Relaxed structures: Ga2Al4P3Sb3

In Ga2Al4P3Sb3, every Sb atom was replaced by As or Bi. Each began in the structure of Ga2Al4P3Sb3, and the atoms and the lattice relaxed within its symmetry.

Ga2Al4P3Sb3 (P-4m2), relaxed in PBEsol (our DFT code):
{"group": "P-4m2", "cell": {"a": 4.097, "c": 17.404}, "sites": [["Al", "2g", 0, 0.5, 0.407], ["Al", "2g", 0, 0.5, 0.7415], ["Ga", "2g", 0, 0.5, 0.0739], ["P", "1b", 0.5, 0.5, 0], ["P", "2f", 0.5, 0.5, 0.3327], ["Sb", "1d", 0, 0, 0.5], ["Sb", "2e", 0, 0, 0.1655]]}

Ga2Al4P3Sb3 (P-4m2), relaxed in AM05 (VASP):
{"group": "P-4m2", "cell": {"a": 4.105, "c": 17.445}, "sites": [["Al", "2g", 0, 0.5, 0.4068], ["Al", "2g", 0, 0.5, 0.7414], ["Ga", "2g", 0, 0.5, 0.0739], ["P", "1b", 0.5, 0.5, 0], ["P", "2f", 0.5, 0.5, 0.3327], ["Sb", "1d", 0, 0, 0.5], ["Sb", "2e", 0, 0, 0.1654]]}

Ga2Al4P3Sb3 (P-4m2), relaxed in SOGGA (VASP):
{"group": "P-4m2", "cell": {"a": 4.088, "c": 17.36}, "sites": [["Al", "2g", 0, 0.5, 0.4065], ["Al", "2g", 0, 0.5, 0.7414], ["Ga", "2g", 0, 0.5, 0.0735], ["P", "1b", 0.5, 0.5, 0], ["P", "2f", 0.5, 0.5, 0.3325], ["Sb", "1d", 0, 0, 0.5], ["Sb", "2e", 0, 0, 0.165]]}

Ga2Al4P3Sb3 (P-4m2), relaxed in r2SCAN+D4 (VASP):
{"group": "P-4m2", "cell": {"a": 4.092, "c": 17.41}, "sites": [["Al", "2g", 0, 0.5, 0.4069], ["Al", "2g", 0, 0.5, 0.7413], ["Ga", "2g", 0, 0.5, 0.0741], ["P", "1b", 0.5, 0.5, 0], ["P", "2f", 0.5, 0.5, 0.3328], ["Sb", "1d", 0, 0, 0.5], ["Sb", "2e", 0, 0, 0.1657]]}

Ga2Al4P3Sb3 (P-4m2), relaxed in LDA (CP2K):
{"group": "P-4m2", "cell": {"a": 4.066, "c": 17.252}, "sites": [["Al", "2g", 0, 0.5, 0.4074], ["Al", "2g", 0, 0.5, 0.7419], ["Ga", "2g", 0, 0.5, 0.0742], ["P", "1b", 0.5, 0.5, 0], ["P", "2f", 0.5, 0.5, 0.3327], ["Sb", "1d", 0, 0, 0.5], ["Sb", "2e", 0, 0, 0.1656]]}

Ga2Al4P3As3 (P-4m2), relaxed in PBEsol (our DFT code):
{"group": "P-4m2", "cell": {"a": 3.937, "c": 16.667}, "sites": [["Al", "2g", 0, 0.5, 0.4136], ["Al", "2g", 0, 0.5, 0.7478], ["As", "1d", 0, 0, 0.5], ["As", "2e", 0, 0, 0.166], ["Ga", "2g", 0, 0.5, 0.0799], ["P", "1b", 0.5, 0.5, 0], ["P", "2f", 0.5, 0.5, 0.3329]]}

Ga2Al4P3As3 (P-4m2), relaxed in SOGGA (VASP):
{"group": "P-4m2", "cell": {"a": 3.928, "c": 16.627}, "sites": [["Al", "2g", 0, 0.5, 0.4134], ["Al", "2g", 0, 0.5, 0.748], ["As", "1d", 0, 0, 0.5], ["As", "2e", 0, 0, 0.1656], ["Ga", "2g", 0, 0.5, 0.0796], ["P", "1b", 0.5, 0.5, 0], ["P", "2f", 0.5, 0.5, 0.3327]]}

Ga2Al4P3As3 (P-4m2), relaxed in LDA (CP2K):
{"group": "P-4m2", "cell": {"a": 3.908, "c": 16.548}, "sites": [["Al", "2g", 0, 0.5, 0.4137], ["Al", "2g", 0, 0.5, 0.7478], ["As", "1d", 0, 0, 0.5], ["As", "2e", 0, 0, 0.1662], ["Ga", "2g", 0, 0.5, 0.08], ["P", "1b", 0.5, 0.5, 0], ["P", "2f", 0.5, 0.5, 0.3329]]}

Ga2Al4P3Bi3 (P-4m2), relaxed in PBEsol (our DFT code):
{"group": "P-4m2", "cell": {"a": 4.152, "c": 17.748}, "sites": [["Al", "2g", 0, 0.5, 0.4048], ["Al", "2g", 0, 0.5, 0.7385], ["Bi", "1d", 0, 0, 0.5], ["Bi", "2e", 0, 0, 0.166], ["Ga", "2g", 0, 0.5, 0.0717], ["P", "1b", 0.5, 0.5, 0], ["P", "2f", 0.5, 0.5, 0.3331]]}

Ga2Al4P3Bi3 (P-4m2), relaxed in AM05 (VASP):
{"group": "P-4m2", "cell": {"a": 4.163, "c": 17.805}, "sites": [["Al", "2g", 0, 0.5, 0.4046], ["Al", "2g", 0, 0.5, 0.7383], ["Bi", "1d", 0, 0, 0.5], ["Bi", "2e", 0, 0, 0.166], ["Ga", "2g", 0, 0.5, 0.0717], ["P", "1b", 0.5, 0.5, 0], ["P", "2f", 0.5, 0.5, 0.3331]]}

Ga2Al4P3Bi3 (P-4m2), relaxed in SOGGA (VASP):
{"group": "P-4m2", "cell": {"a": 4.136, "c": 17.69}, "sites": [["Al", "2g", 0, 0.5, 0.4045], ["Al", "2g", 0, 0.5, 0.7384], ["Bi", "1d", 0, 0, 0.5], ["Bi", "2e", 0, 0, 0.1658], ["Ga", "2g", 0, 0.5, 0.0713], ["P", "1b", 0.5, 0.5, 0], ["P", "2f", 0.5, 0.5, 0.333]]}

Ga2Al4P3Bi3 (P-4m2), relaxed in r2SCAN+D4 (VASP):
{"group": "P-4m2", "cell": {"a": 4.149, "c": 17.752}, "sites": [["Al", "2g", 0, 0.5, 0.4048], ["Al", "2g", 0, 0.5, 0.7385], ["Bi", "1d", 0, 0, 0.5], ["Bi", "2e", 0, 0, 0.1662], ["Ga", "2g", 0, 0.5, 0.0721], ["P", "1b", 0.5, 0.5, 0], ["P", "2f", 0.5, 0.5, 0.3332]]}

Ga2Al4P3Bi3 (P-4m2), relaxed in LDA (CP2K):
{"group": "P-4m2", "cell": {"a": 4.119, "c": 17.532}, "sites": [["Al", "2g", 0, 0.5, 0.4056], ["Al", "2g", 0, 0.5, 0.7394], ["Bi", "1d", 0, 0, 0.5], ["Bi", "2e", 0, 0, 0.1661], ["Ga", "2g", 0, 0.5, 0.0722], ["P", "1b", 0.5, 0.5, 0], ["P", "2f", 0.5, 0.5, 0.3331]]}

Ga2Al4P3Bi3 (P-4m2), held on the lattice of Ga2Al4P3Sb3, relaxed in r2SCAN (our DFT code):
{"group": "P-4m2", "cell": {"a": 4.107, "c": 17.469}, "sites": [["Al", "2g", 0, 0.5, 0.405], ["Al", "2g", 0, 0.5, 0.7388], ["Bi", "1d", 0, 0, 0.5], ["Bi", "2e", 0, 0, 0.1661], ["Ga", "2g", 0, 0.5, 0.0717], ["P", "1b", 0.5, 0.5, 0], ["P", "2f", 0.5, 0.5, 0.3331]]}

Ga2Al4P3Bi3 (P-4m2), held on the lattice of Ga2Al4P3Sb3, relaxed in PBEsol (our DFT code):
{"group": "P-4m2", "cell": {"a": 4.097, "c": 17.404}, "sites": [["Al", "2g", 0, 0.5, 0.4044], ["Al", "2g", 0, 0.5, 0.7381], ["Bi", "1d", 0, 0, 0.5], ["Bi", "2e", 0, 0, 0.166], ["Ga", "2g", 0, 0.5, 0.0712], ["P", "1b", 0.5, 0.5, 0], ["P", "2f", 0.5, 0.5, 0.3331]]}

Ga2Al4P3Bi3 (P-4m2), held on the lattice of Ga2Al4P3Sb3, relaxed in SOGGA (VASP):
{"group": "P-4m2", "cell": {"a": 4.088, "c": 17.361}, "sites": [["Al", "2g", 0, 0.5, 0.4042], ["Al", "2g", 0, 0.5, 0.7381], ["Bi", "1d", 0, 0, 0.5], ["Bi", "2e", 0, 0, 0.1658], ["Ga", "2g", 0, 0.5, 0.071], ["P", "1b", 0.5, 0.5, 0], ["P", "2f", 0.5, 0.5, 0.333]]}

Ga2Al4P3Bi3 (P-4m2), held on the lattice of Ga2Al4P3Sb3, relaxed in LDA (CP2K):
{"group": "P-4m2", "cell": {"a": 4.066, "c": 17.252}, "sites": [["Al", "2g", 0, 0.5, 0.4054], ["Al", "2g", 0, 0.5, 0.7393], ["Bi", "1d", 0, 0, 0.5], ["Bi", "2e", 0, 0, 0.1661], ["Ga", "2g", 0, 0.5, 0.072], ["P", "1b", 0.5, 0.5, 0], ["P", "2f", 0.5, 0.5, 0.333]]}
